Relaxed structures: MgSiN2

Films of MgSiN2 with (11-20) faces were cut to different thicknesses. Each has the bulk's composition, and bare surfaces. Indices refer to the conventional cell of the ordered crystal (R3m). The in-plane lattice was held at the bulk's, and all atoms relaxed.

The (11-20) surface of MgSiN2 (R3m), 4.6 Å film, relaxed in PBEsol (Quantum ESPRESSO):
12
Lattice="5.5922 0.0016 0 -1.6909 5.0482 0 0 0 16.0752" pbc="T T F"
N 0.815 3.119 6.278
Mg 2.764 0.026 6.465
N 4.697 0.713 6.653
Si -0.561 2.37 6.73
Si 0.045 0.06 8.038
N 1.644 0.608 8.038
Mg 1.924 2.586 8.038
N 3.973 3.23 8.038
Si -0.561 2.37 9.345
N 4.697 0.713 9.422
Mg 2.764 0.026 9.61
N 0.815 3.119 9.798

The (11-20) surface of MgSiN2 (R3m), 6.2 Å film, relaxed in PBEsol (Quantum ESPRESSO):
16
Lattice="5.5922 0.0016 0 -1.6909 5.0482 0 0 0 17.6128" pbc="T T F"
N 0.803 3.082 6.228
Mg 1.089 5.025 6.452
N 4.652 0.744 6.79
Si -0.563 2.405 6.808
Mg 1.923 2.566 7.944
Si 0.1 0.04 7.989
N 1.682 0.581 8.006
N 3.967 3.231 8.001
N 4.812 0.707 9.612
Si -0.746 2.564 9.624
N 0.837 3.106 9.607
Mg 2.769 0.042 9.669
N 3.807 3.268 10.822
Si -1.408 4.929 10.805
Mg 1.935 2.501 11.16
N 1.649 0.558 11.384

The (11-20) surface of MgSiN2 (R3m), 7.7 Å film, relaxed in PBEsol (Quantum ESPRESSO):
20
Lattice="5.5922 0.0016 0 -1.6909 5.0482 0 0 0 19.1504" pbc="T T F"
N 0.769 3.078 6.2
Mg 1.073 5.02 6.397
N 4.632 0.726 6.798
Si -0.565 2.377 6.817
N 1.675 0.59 7.923
Mg 1.932 2.561 7.904
Si 0.095 0.058 8.032
N 3.983 3.222 8.083
Mg 2.734 0.068 9.575
N 4.859 0.67 9.575
Si -0.687 2.555 9.575
N 0.888 3.106 9.575
Si 0.095 0.058 11.118
N 3.983 3.222 11.067
N 1.675 0.59 11.227
Mg 1.932 2.561 11.246
Si -0.565 2.377 12.334
N 4.632 0.726 12.352
Mg 1.073 5.02 12.753
N 0.769 3.078 12.95

The (11-20) surface of MgSiN2 (R3m), 9.2 Å film, relaxed in PBEsol (Quantum ESPRESSO):
24
Lattice="5.5922 0.0016 0 -1.6909 5.0482 0 0 0 20.688" pbc="T T F"
N 0.743 3.058 6.173
Mg 1.053 4.997 6.388
Si -0.577 2.377 6.845
N 4.595 0.727 6.86
N 1.658 0.583 7.91
Mg 1.94 2.547 7.854
Si 0.087 0.048 8.052
N 3.972 3.224 8.096
Mg 2.761 0.056 9.529
N 0.903 3.106 9.494
N 4.862 0.687 9.646
Si -0.671 2.578 9.607
N 4.017 3.211 11.042
Si 0.175 0.054 11.081
N 1.749 0.582 11.194
Mg 1.915 2.58 11.159
N 4.817 0.7 12.592
Si -0.758 2.572 12.636
Mg 2.786 0.022 12.834
N 0.813 3.107 12.778
N 3.749 3.251 13.828
Si -1.422 4.902 13.843
Mg 1.898 2.473 14.3
N 1.588 0.534 14.515
